Ba3SrFe2S9 (P3m1)

Ba3SrFe2S9 was derived from Ba3SrFe2O9 (P-3m1) by replacing O by S.

How was it computed?
Our DFT code relaxed the cell in PBEsol, with our DFT code's soft PAW datasets, plane waves to 420 eV, Gaussian smearing of 0.1 eV. That geometry also served for the hybrid HSE06 (our DFT code).

Computing times, on virtual CPUs of a shared AMD EPYC server
Method | k-points | One run
PBEsol (our DFT code) | 5×5×4 | 2.3 min on 1 CPU
r2SCAN (our DFT code) | 5×5×4 | 2 min on 1 CPU
r2SCAN+SOC (VASP) | 5×5×4 | not given
TM (VASP) | 5×5×4 | not given
HSE06 (our DFT code) | 5×5×4 | 2.3 min on 12 CPUs
One run is the wall time to compute the 15-atom cell from scratch, at fixed geometry with those k-points, plus any analysis of its bands, orbitals and charges, which differs between methods.

A machine-learned potential finds that this structure, once disturbed, distorts and gains at least 140 meV per atom. The relaxed crystal lies within 0.1 Å of the higher symmetry P-3m1. In a test of crystals so near a higher symmetry, about one in twenty had stopped over 1 meV per atom short of its minimum. The formation energy's elemental references include the S8 molecule. HSE06 tends to make a metal's bands too wide and its moments too large, so a GGA is often nearer to measurement. The density of states is a broadened average over interpolated bands, and can be 20% or more from the value at the Fermi level itself. Bulk Ba3SrFe2S9 was computed with one antiparallel order, which can lower its symmetry. At its relaxed geometry under PBEsol, the parallel order ends about 80 meV per magnetic atom lower, so the moment, gap and stability given are not the ground state's.

Where are the atoms?
data_Ba3SrFe2S9
_symmetry_space_group_name_H-M 'P3m1'
_symmetry_Int_Tables_number 156
_cell_length_a 6.511
_cell_length_b 6.511
_cell_length_c 9.576
_cell_angle_alpha 90
_cell_angle_beta 90
_cell_angle_gamma 120
loop_
_atom_site_label
_atom_site_fract_x
_atom_site_fract_y
_atom_site_fract_z
S1 0.5005 0.0009 0.9996
S2 0.172 0.3441 0.7163
S3 0.3431 0.1715 0.2839
Fe1 0.3333 0.6667 0.8442
Fe2 0.6667 0.3333 0.1582
Sr1 0 0 0.5005
Ba1 0 0 0.9994
Ba2 0.3333 0.6667 0.2554
Ba3 0.6667 0.3333 0.743

What does the calculation predict?
Formation energy (eV/atom): PBEsol gives −1.122
Spin moment per atom (μB): PBEsol gives 0.00, HSE06 gives 0.04
Volume per atom (Å³): PBEsol gives 23.44
Density of states within 0.4 eV of E_F (states/eV per atom): PBEsol gives 0.83, HSE06 gives 0.42

It has no band gap in PBEsol, and the states at the Fermi level are mainly S p and Fe d. It has none in HSE06 either. r2SCAN in our DFT code disagrees on the volume per atom, giving 25.71 Å³. PBEsol+DMFT in the program w2dynamics has no result, as it moved more charge than its fixed density allows.

What is known of its stability?
At 0 K, PBEsol finds it unstable in this magnetic order.